Relaxed structures: Y2RhAl8

One point defect at a time was put into Y2RhAl8: Al vacancy (site 1 of 3); He interstitial. The perfect cell has 33 atoms. Its lattice was held, and the atoms relaxed.

Y2RhAl8 (P4/mmm), relaxed in PBEsol:
{"group": "P4/mmm", "cell": {"a": 4.239, "c": 11.11}, "sites": [["Al", "2e", 0, 0.5, 0.5], ["Al", "2h", 0.5, 0.5, 0.3062], ["Al", "4i", 0, 0.5, 0.1214], ["Rh", "1a", 0, 0, 0], ["Y", "2g", 0, 0, 0.3098]]}

A neutral Al vacancy (site 1 of 3) in Y2RhAl8 (P4/mmm), 33-atom cell, relaxed in r2SCAN:
{"group": "P2/m", "cell": {"a": 6.028, "b": 11.154, "c": 9.531, "beta": 108.43}, "sites": [["Al", "1e", 0.5, 0.5, 0], ["Al", "2i", 0, 0.1221, 0], ["Al", "2j", 0.5, 0.1208, 0], ["Al", "2l", 0.5, 0.3055, 0.5], ["Al", "2n", 0.1708, 0.5, 0.3396], ["Al", "2n", 0.3408, 0.5, 0.6639], ["Al", "4o", 0.167, 0.1206, 0.3342], ["Al", "4o", 0.1719, 0.3049, 0.8317], ["Al", "4o", 0.3332, 0.1205, 0.6684], ["Rh", "1c", 0, 0, 0.5], ["Rh", "2m", 0.3299, 0, 0.166], ["Y", "2k", 0, 0.309, 0.5], ["Y", "4o", 0.3279, 0.3111, 0.1648]]}

A neutral Al vacancy (site 1 of 3) in Y2RhAl8 (P4/mmm), 33-atom cell, relaxed in PBEsol:
{"group": "P2/m", "cell": {"a": 5.996, "b": 11.11, "c": 9.48, "beta": 108.43}, "sites": [["Al", "1e", 0.5, 0.5, 0], ["Al", "2i", 0, 0.123, 0], ["Al", "2j", 0.5, 0.1218, 0], ["Al", "2l", 0.5, 0.3065, 0.5], ["Al", "2n", 0.1657, 0.5, 0.3359], ["Al", "2n", 0.3411, 0.5, 0.6632], ["Al", "4o", 0.1673, 0.1215, 0.3342], ["Al", "4o", 0.1708, 0.3074, 0.8321], ["Al", "4o", 0.3329, 0.1213, 0.6684], ["Rh", "1c", 0, 0, 0.5], ["Rh", "2m", 0.3302, 0, 0.1658], ["Y", "2k", 0, 0.3094, 0.5], ["Y", "4o", 0.3289, 0.3112, 0.1651]]}

A neutral He interstitial in Y2RhAl8 (P4/mmm), 33-atom cell, relaxed in r2SCAN:
{"group": "Cmmm", "cell": {"a": 6.028, "b": 18.084, "c": 11.154}, "sites": [["Al", "4f", 0.25, 0.25, 0.5], ["Al", "4l", 0, 0.5, 0.3028], ["Al", "8m", 0.25, 0.25, 0.1211], ["Al", "8n", 0, 0.1671, 0.3063], ["Al", "8q", 0.2499, 0.417, 0.5], ["Al", "16r", 0.2425, 0.0865, 0.121], ["He", "2b", 0, 0.5, 0], ["Rh", "2a", 0, 0, 0], ["Rh", "4i", 0, 0.3323, 0], ["Y", "4k", 0, 0, 0.3089], ["Y", "8n", 0, 0.3336, 0.3099]]}

A neutral He interstitial in Y2RhAl8 (P4/mmm), 33-atom cell, relaxed in PBEsol:
{"group": "Cmmm", "cell": {"a": 5.996, "b": 17.987, "c": 11.11}, "sites": [["Al", "4f", 0.25, 0.25, 0.5], ["Al", "4l", 0, 0.5, 0.3035], ["Al", "8m", 0.25, 0.25, 0.1219], ["Al", "8n", 0, 0.1671, 0.3075], ["Al", "8q", 0.2498, 0.417, 0.5], ["Al", "16r", 0.2428, 0.0863, 0.1217], ["He", "2b", 0, 0.5, 0], ["Rh", "2a", 0, 0, 0], ["Rh", "4i", 0, 0.3324, 0], ["Y", "4k", 0, 0, 0.3092], ["Y", "8n", 0, 0.3336, 0.3102]]}
